Relaxed structures: Mg3Pd3In

In Mg3Pd3In, one Pd atom in 12 was replaced by Fe or Au. All runs used one cell of 28 atoms, in which the atoms and the lattice relaxed.

Mg3Pd3In (R-3m), relaxed in PBEsol:
{"group": "R-3m", "cell": {"a": 8.91, "c": 5.471}, "sites": [["In", "3b", 0, 0, 0.5], ["Mg", "9d", 0, 0.5, 0.5], ["Pd", "9e", 0, 0.5, 0]]}

Mg3Pd3In (R-3m), relaxed in HSE06:
{"group": "R-3m", "cell": {"a": 8.976, "c": 5.502}, "sites": [["In", "3b", 0, 0, 0.5], ["Mg", "9d", 0, 0.5, 0.5], ["Pd", "9e", 0, 0.5, 0]]}

Fe substituting for Pd in Mg3Pd3In (R-3m), 1 in 12, spin-polarized, relaxed in r2SCAN:
{"group": "C2/m", "cell": {"a": 15.553, "b": 8.949, "c": 8.864, "beta": 124.4}, "sites": [["Fe", "2d", 0, 0.5, 0.5], ["In", "4i", 0.1248, 0, 0.8753], ["In", "4i", 0.1256, 0.5, 0.3811], ["Mg", "4i", 0.1244, 0, 0.3732], ["Mg", "4i", 0.1275, 0.5, 0.8764], ["Mg", "8j", 0.124, 0.2512, 0.1246], ["Mg", "8j", 0.1261, 0.2458, 0.6262], ["Pd", "2a", 0, 0, 0], ["Pd", "4e", 0.25, 0.25, 0], ["Pd", "4f", 0.25, 0.25, 0.5], ["Pd", "4i", 0.2491, 0.5, 0.251], ["Pd", "8j", 0.0012, 0.2524, 0.7483]]}

Fe substituting for Pd in Mg3Pd3In (R-3m), 1 in 12, spin-polarized, relaxed in PBEsol:
{"group": "C2/m", "cell": {"a": 15.47, "b": 8.855, "c": 8.8, "beta": 124.23}, "sites": [["Fe", "2d", 0, 0.5, 0.5], ["In", "4i", 0.1247, 0.5, 0.3843], ["In", "4i", 0.1252, 0, 0.8741], ["Mg", "4i", 0.1243, 0, 0.3752], ["Mg", "4i", 0.126, 0.5, 0.871], ["Mg", "8j", 0.1245, 0.2517, 0.1253], ["Mg", "8j", 0.1247, 0.2524, 0.6249], ["Pd", "2a", 0, 0, 0], ["Pd", "4e", 0.25, 0.25, 0], ["Pd", "4f", 0.25, 0.25, 0.5], ["Pd", "4i", 0.249, 0.5, 0.2517], ["Pd", "8j", 0.0009, 0.2502, 0.7505]]}

Au substituting for Pd in Mg3Pd3In (R-3m), 1 in 12, relaxed in r2SCAN:
{"group": "C2/m", "cell": {"a": 15.464, "b": 9.015, "c": 9.053, "beta": 125.63}, "sites": [["Au", "2d", 0, 0.5, 0.5], ["In", "4i", 0.1249, 0, 0.3735], ["In", "4i", 0.1256, 0.5, 0.8821], ["Mg", "4i", 0.1253, 0, 0.8758], ["Mg", "4i", 0.1253, 0.5, 0.3719], ["Mg", "8j", 0.1253, 0.249, 0.1256], ["Mg", "8j", 0.1257, 0.2475, 0.6257], ["Pd", "2a", 0, 0, 0], ["Pd", "4e", 0.25, 0.25, 0], ["Pd", "4f", 0.25, 0.25, 0.5], ["Pd", "4i", 0.2488, 0, 0.7466], ["Pd", "8j", 0.0006, 0.2489, 0.7527]]}

Au substituting for Pd in Mg3Pd3In (R-3m), 1 in 12, relaxed in PBEsol:
{"group": "C2/m", "cell": {"a": 15.404, "b": 8.979, "c": 9.025, "beta": 125.78}, "sites": [["Au", "2d", 0, 0.5, 0.5], ["In", "4i", 0.1249, 0, 0.3735], ["In", "4i", 0.1255, 0.5, 0.8819], ["Mg", "4i", 0.1253, 0.5, 0.3716], ["Mg", "4i", 0.1253, 0, 0.8759], ["Mg", "8j", 0.1253, 0.249, 0.1257], ["Mg", "8j", 0.1256, 0.2471, 0.6255], ["Pd", "2a", 0, 0, 0], ["Pd", "4e", 0.25, 0.25, 0], ["Pd", "4f", 0.25, 0.25, 0.5], ["Pd", "4i", 0.2489, 0, 0.7466], ["Pd", "8j", 0.0006, 0.2489, 0.7526]]}

Au substituting for Pd in Mg3Pd3In (R-3m), 1 in 12, relaxed in HSE06:
{"group": "C2/m", "cell": {"a": 15.529, "b": 9.027, "c": 9.066, "beta": 125.58}, "sites": [["Au", "2d", 0, 0.5, 0.5], ["In", "4i", 0.1247, 0, 0.3736], ["In", "4i", 0.1258, 0.5, 0.8815], ["Mg", "4i", 0.1249, 0, 0.8755], ["Mg", "4i", 0.1259, 0.5, 0.3722], ["Mg", "8j", 0.125, 0.249, 0.1253], ["Mg", "8j", 0.1261, 0.247, 0.626], ["Pd", "2a", 0, 0, 0], ["Pd", "4e", 0.25, 0.25, 0], ["Pd", "4f", 0.25, 0.25, 0.5], ["Pd", "4i", 0.249, 0, 0.7471], ["Pd", "8j", 0.0005, 0.2495, 0.7518]]}
